Relaxed structures: CrVO3

In CrVO3, a fraction x of the Cr atoms was replaced by Fe. Every composition used one cell of 10 atoms with 2 of these sites, and the atoms and the lattice relaxed.

CrVO3 (R3c), spin-polarized, not the ground state, relaxed in r2SCAN (VASP):
{"group": "R3c", "cell": {"a": 5.031, "c": 13.651}, "sites": [["Cr", "6a", 0, 0, 0.1499], ["O", "18b", 0.0025, 0.3054, 0.2497], ["V", "6a", 0, 0, 0.3511]]}

CrVO3 (R3c), spin-polarized, not the ground state, relaxed in PBEsol (VASP):
{"group": "R3c", "cell": {"a": 4.978, "c": 13.644}, "sites": [["Cr", "6a", 0, 0, 0.1494], ["O", "18b", 0.0285, 0.3591, 0.9172], ["V", "6a", 0, 0, 0.3491]]}

CrVO3 (R3c), spin-polarized, not the ground state, relaxed in r2SCAN+rVV10 (VASP):
{"group": "R3c", "cell": {"a": 5.025, "c": 13.614}, "sites": [["Cr", "6a", 0, 0, 0.3501], ["O", "18b", 0.0308, 0.3607, 0.4171], ["V", "6a", 0, 0, 0.1485]]}

FeVO3 (R3c), spin-polarized, relaxed in r2SCAN+rVV10 (VASP):
{"group": "R3c", "cell": {"a": 5.042, "c": 13.556}, "sites": [["Fe", "6a", 0, 0, 0.3565], ["O", "18b", 0.0139, 0.3686, 0.4136], ["V", "6a", 0, 0, 0.1526]]}
